Relaxed structures: Ti2TaZn6

Films of Ti2TaZn6 with (10-10) faces were cut to different thicknesses. Each has the bulk's composition, and bare surfaces. Indices refer to the conventional cell of the ordered crystal (P6/mmm). On the hexagonal axes of the simpler crystal in which Ti and Ta aren't told apart, (10-10) is of the type {11-20}. The in-plane lattice was held at the bulk's, and all atoms relaxed.

Ti2TaZn6 (P6/mmm), relaxed in PBEsol:
{"group": "P6/mmm", "cell": {"a": 7.271, "c": 2.886}, "sites": [["Ta", "1a", 0, 0, 0], ["Ti", "2c", "1/3", "2/3", 0], ["Zn", "6k", 0, 0.3343, 0.5]]}

Ti2TaZn6 (P6/mmm), relaxed in r2SCAN+SOC:
{"group": "P6/mmm", "cell": {"a": 7.303, "c": 2.909}, "sites": [["Ta", "1a", 0, 0, 0], ["Ti", "2c", "1/3", "2/3", 0], ["Zn", "6k", 0, 0.3343, 0.5]]}

The (10-10) surface of Ti2TaZn6 (P6/mmm), 6.3 Å film, relaxed in r2SCAN:
9
Lattice="7.3022 0 0 0 2.9106 0 0 0 17.2098" pbc="T T F"
Zn 2.373 1.455 6.388
Zn 4.93 1.455 6.388
Ti 0 0 6.609
Ta 3.651 0 8.605
Zn 1.239 1.455 8.605
Zn 6.063 1.455 8.605
Ti 0 0 10.6
Zn 2.373 1.455 10.822
Zn 4.93 1.455 10.822

The (10-10) surface of Ti2TaZn6 (P6/mmm), 6.3 Å film, relaxed in PBEsol:
9
Lattice="7.2707 0 0 0 2.8863 0 0 0 17.2098" pbc="T T F"
Zn 2.364 1.443 6.386
Zn 4.907 1.443 6.386
Ti 0 0 6.628
Ta 3.635 0 8.605
Zn 1.236 1.443 8.605
Zn 6.035 1.443 8.605
Ti 0 0 10.581
Zn 2.364 1.443 10.823
Zn 4.907 1.443 10.823

The (10-10) surface of Ti2TaZn6 (P6/mmm), 6.3 Å film, relaxed in r2SCAN+SOC:
9
Lattice="7.303 0 0 0 2.9088 0 0 0 17.2098" pbc="T T F"
Zn 2.374 1.454 6.388
Zn 4.929 1.454 6.388
Ti 0 0 6.609
Ta 3.652 0 8.605
Zn 1.239 1.454 8.605
Zn 6.064 1.454 8.605
Ti 0 0 10.601
Zn 2.374 1.454 10.822
Zn 4.929 1.454 10.822

The (10-10) surface of Ti2TaZn6 (P6/mmm), 12.6 Å film, relaxed in r2SCAN:
18
Lattice="7.3022 0 0 0 2.9106 0 0 0 23.5069" pbc="T T F"
Zn 2.361 1.455 6.359
Zn 4.941 1.455 6.359
Ti 0 0 6.602
Ta 3.651 0 8.5
Zn 1.228 1.455 8.61
Zn 6.074 1.455 8.61
Ti 0 0 10.693
Zn 2.442 1.455 10.701
Zn 4.86 1.455 10.701
Ti 3.651 0 12.814
Zn 1.209 1.455 12.806
Zn 6.093 1.455 12.806
Zn 2.423 1.455 14.897
Zn 4.879 1.455 14.897
Ta 0 0 15.006
Ti 3.651 0 16.905
Zn 1.29 1.455 17.148
Zn 6.012 1.455 17.148

The (10-10) surface of Ti2TaZn6 (P6/mmm), 12.6 Å film, relaxed in PBEsol:
18
Lattice="7.2707 0 0 0 2.8863 0 0 0 23.5069" pbc="T T F"
Zn 2.354 1.443 6.378
Zn 4.917 1.443 6.378
Ti 0 0 6.628
Ta 3.635 0 8.515
Zn 1.223 1.443 8.623
Zn 6.048 1.443 8.623
Ti 0 0 10.696
Zn 2.432 1.443 10.707
Zn 4.839 1.443 10.707
Ti 3.635 0 12.811
Zn 1.204 1.443 12.8
Zn 6.067 1.443 12.8
Zn 2.412 1.443 14.884
Zn 4.858 1.443 14.884
Ta 0 0 14.992
Ti 3.635 0 16.879
Zn 1.282 1.443 17.129
Zn 5.989 1.443 17.129

The (10-10) surface of Ti2TaZn6 (P6/mmm), 12.6 Å film, relaxed in r2SCAN+SOC:
18
Lattice="7.303 0 0 0 2.9088 0 0 0 23.5069" pbc="T T F"
Zn 2.362 1.454 6.36
Zn 4.941 1.454 6.36
Ti 0 0 6.601
Ta 3.652 0 8.501
Zn 1.228 1.454 8.609
Zn 6.075 1.454 8.609
Ti 0 0 10.693
Zn 2.442 1.454 10.701
Zn 4.861 1.454 10.701
Ti 3.652 0 12.814
Zn 1.209 1.454 12.806
Zn 6.094 1.454 12.806
Zn 2.423 1.454 14.897
Zn 4.88 1.454 14.897
Ta 0 0 15.006
Ti 3.652 0 16.906
Zn 1.29 1.454 17.147
Zn 6.013 1.454 17.147

The (10-10) surface of Ti2TaZn6 (P6/mmm), 18.9 Å film, relaxed in r2SCAN:
27
Lattice="7.3022 0 0 0 2.9106 0 0 0 29.8039" pbc="T T F"
Zn 2.36 1.455 6.343
Zn 4.942 1.455 6.343
Ti 0 0 6.586
Ta 3.651 0 8.484
Zn 1.227 1.455 8.597
Zn 6.076 1.455 8.597
Ti 0 0 10.693
Zn 2.445 1.455 10.683
Zn 4.857 1.455 10.683
Ti 3.651 0 12.804
Zn 1.223 1.455 12.785
Zn 6.079 1.455 12.785
Ta 0 0 14.902
Zn 2.439 1.455 14.902
Zn 4.863 1.455 14.902
Ti 3.651 0 17
Zn 1.223 1.455 17.019
Zn 6.079 1.455 17.019
Ti 0 0 19.111
Zn 2.445 1.455 19.121
Zn 4.857 1.455 19.121
Zn 1.227 1.455 21.207
Zn 6.076 1.455 21.207
Ta 3.651 0 21.32
Ti 0 0 23.217
Zn 2.36 1.455 23.46
Zn 4.942 1.455 23.46

The (10-10) surface of Ti2TaZn6 (P6/mmm), 18.9 Å film, relaxed in PBEsol:
27
Lattice="7.2707 0 0 0 2.8863 0 0 0 29.8039" pbc="T T F"
Zn 2.353 1.443 6.376
Zn 4.918 1.443 6.376
Ti 0 0 6.627
Ta 3.635 0 8.511
Zn 1.222 1.443 8.624
Zn 6.049 1.443 8.624
Ti 0 0 10.709
Zn 2.435 1.443 10.702
Zn 4.835 1.443 10.702
Ti 3.635 0 12.814
Zn 1.218 1.443 12.793
Zn 6.053 1.443 12.793
Ta 0 0 14.902
Zn 2.428 1.443 14.902
Zn 4.842 1.443 14.902
Ti 3.635 0 16.989
Zn 1.218 1.443 17.011
Zn 6.053 1.443 17.011
Ti 0 0 19.095
Zn 2.435 1.443 19.102
Zn 4.835 1.443 19.102
Zn 1.222 1.443 21.18
Zn 6.049 1.443 21.18
Ta 3.635 0 21.293
Ti 0 0 23.177
Zn 2.353 1.443 23.428
Zn 4.918 1.443 23.428

The (10-10) surface of Ti2TaZn6 (P6/mmm), 18.9 Å film, relaxed in r2SCAN+SOC:
27
Lattice="7.303 0 0 0 2.9088 0 0 0 29.8039" pbc="T T F"
Zn 2.361 1.454 6.344
Zn 4.942 1.454 6.344
Ti 0 0 6.586
Ta 3.652 0 8.485
Zn 1.227 1.454 8.596
Zn 6.076 1.454 8.596
Ti 0 0 10.692
Zn 2.446 1.454 10.683
Zn 4.857 1.454 10.683
Ti 3.652 0 12.804
Zn 1.223 1.454 12.785
Zn 6.08 1.454 12.785
Ta 0 0 14.902
Zn 2.439 1.454 14.902
Zn 4.864 1.454 14.902
Ti 3.652 0 17
Zn 1.223 1.454 17.019
Zn 6.08 1.454 17.019
Ti 0 0 19.112
Zn 2.446 1.454 19.121
Zn 4.857 1.454 19.121
Zn 1.227 1.454 21.208
Zn 6.076 1.454 21.208
Ta 3.652 0 21.319
Ti 0 0 23.218
Zn 2.361 1.454 23.46
Zn 4.942 1.454 23.46
